Relaxed structures: NiCu

Films of NiCu with (001) faces were cut to different thicknesses. Each has the bulk's composition, and bare surfaces. The in-plane lattice was held at the bulk's, and all atoms relaxed.

NiCu (I41/amd), relaxed in PBEsol:
{"group": "I4_1/amd", "origin": 2, "cell": {"a": 3.52, "c": 6.955}, "sites": [["Cu", "4a", 0, 0.25, 0.875], ["Ni", "4b", 0, 0.25, 0.375]]}

The (001) surface of NiCu (I41/amd), 5.2 Å film, spin-polarized, relaxed in PBEsol:
6
Lattice="3.5203 0 0 0 3.5203 0 0 0 16.4827" pbc="T T F"
Cu 0 1.76 6.489
Ni 1.76 0 6.579
Ni 0 0 8.241
Cu 1.76 1.76 8.241
Ni 0 1.76 9.904
Cu 1.76 0 9.994

The (001) surface of NiCu (I41/amd), 5.2 Å film, spin-polarized, relaxed in r2SCAN:
6
Lattice="3.5326 0 0 0 3.5326 0 0 0 16.4827" pbc="T T F"
Cu 0 1.766 6.495
Ni 1.766 0 6.575
Ni 0 0 8.241
Cu 1.766 1.766 8.241
Ni 0 1.766 9.908
Cu 1.766 0 9.987

The (001) surface of NiCu (I41/amd), 8.7 Å film, spin-polarized, relaxed in PBEsol:
10
Lattice="3.5203 0 0 0 3.5203 0 0 0 19.9654" pbc="T T F"
Cu 0 1.76 6.491
Ni 1.76 0 6.586
Ni 0 0 8.226
Cu 1.76 1.76 8.242
Cu 1.76 0 9.983
Ni 0 1.76 9.983
Cu 0 0 11.723
Ni 1.76 1.76 11.74
Ni 1.76 0 13.379
Cu 0 1.76 13.475

The (001) surface of NiCu (I41/amd), 8.7 Å film, spin-polarized, relaxed in r2SCAN (doubtful):
10
Lattice="3.5326 0 0 0 3.5326 0 0 0 19.9654" pbc="T T F"
Cu 0 1.766 6.486
Ni 1.766 0 6.56
Ni 0 0 8.212
Cu 1.766 1.766 8.233
Cu 1.766 0 9.983
Ni 0 1.766 9.983
Cu 0 0 11.733
Ni 1.766 1.766 11.753
Ni 1.766 0 13.405
Cu 0 1.766 13.479

The (001) surface of NiCu (I41/amd), 12.2 Å film, spin-polarized, relaxed in PBEsol:
14
Lattice="3.5203 0 0 0 3.5203 0 0 0 23.4481" pbc="T T F"
Cu 0 1.76 6.492
Ni 1.76 0 6.59
Ni 0 0 8.227
Cu 1.76 1.76 8.244
Cu 1.76 0 9.983
Ni 0 1.76 9.987
Cu 0 0 11.724
Ni 1.76 1.76 11.724
Ni 1.76 0 13.461
Cu 0 1.76 13.465
Ni 0 0 15.221
Cu 1.76 1.76 15.204
Ni 0 1.76 16.858
Cu 1.76 0 16.956

The (001) surface of NiCu (I41/amd), 12.2 Å film, spin-polarized, relaxed in r2SCAN (doubtful):
14
Lattice="3.5326 0 0 0 3.5326 0 0 0 23.4481" pbc="T T F"
Cu 0 1.766 6.477
Ni 1.766 0 6.552
Ni 0 0 8.203
Cu 1.766 1.766 8.224
Cu 1.766 0 9.974
Ni 0 1.766 9.976
Cu 0 0 11.724
Ni 1.766 1.766 11.724
Ni 1.766 0 13.472
Cu 0 1.766 13.474
Ni 0 0 15.245
Cu 1.766 1.766 15.224
Ni 0 1.766 16.896
Cu 1.766 0 16.971

The (001) surface of NiCu (I41/amd), 15.7 Å film, spin-polarized, relaxed in PBEsol:
18
Lattice="3.5203 0 0 0 3.5203 0 0 0 26.9308" pbc="T T F"
Cu 0 1.76 6.492
Ni 1.76 0 6.591
Ni 0 0 8.226
Cu 1.76 1.76 8.245
Cu 1.76 0 9.985
Ni 0 1.76 9.988
Cu 0 0 11.726
Ni 1.76 1.76 11.725
Ni 1.76 0 13.465
Cu 0 1.76 13.465
Ni 0 0 15.206
Cu 1.76 1.76 15.205
Cu 1.76 0 16.946
Ni 0 1.76 16.942
Cu 0 0 18.686
Ni 1.76 1.76 18.704
Ni 1.76 0 20.34
Cu 0 1.76 20.439

The (001) surface of NiCu (I41/amd), 15.7 Å film, spin-polarized, relaxed in r2SCAN (doubtful):
18
Lattice="3.5326 0 0 0 3.5326 0 0 0 26.9308" pbc="T T F"
Cu 0 1.766 6.483
Ni 1.766 0 6.563
Ni 0 0 8.207
Cu 1.766 1.766 8.23
Cu 1.766 0 9.975
Ni 0 1.766 9.976
Cu 0 0 11.721
Ni 1.766 1.766 11.721
Ni 1.766 0 13.465
Cu 0 1.766 13.465
Ni 0 0 15.21
Cu 1.766 1.766 15.21
Cu 1.766 0 16.956
Ni 0 1.766 16.955
Cu 0 0 18.701
Ni 1.766 1.766 18.724
Ni 1.766 0 20.368
Cu 0 1.766 20.447
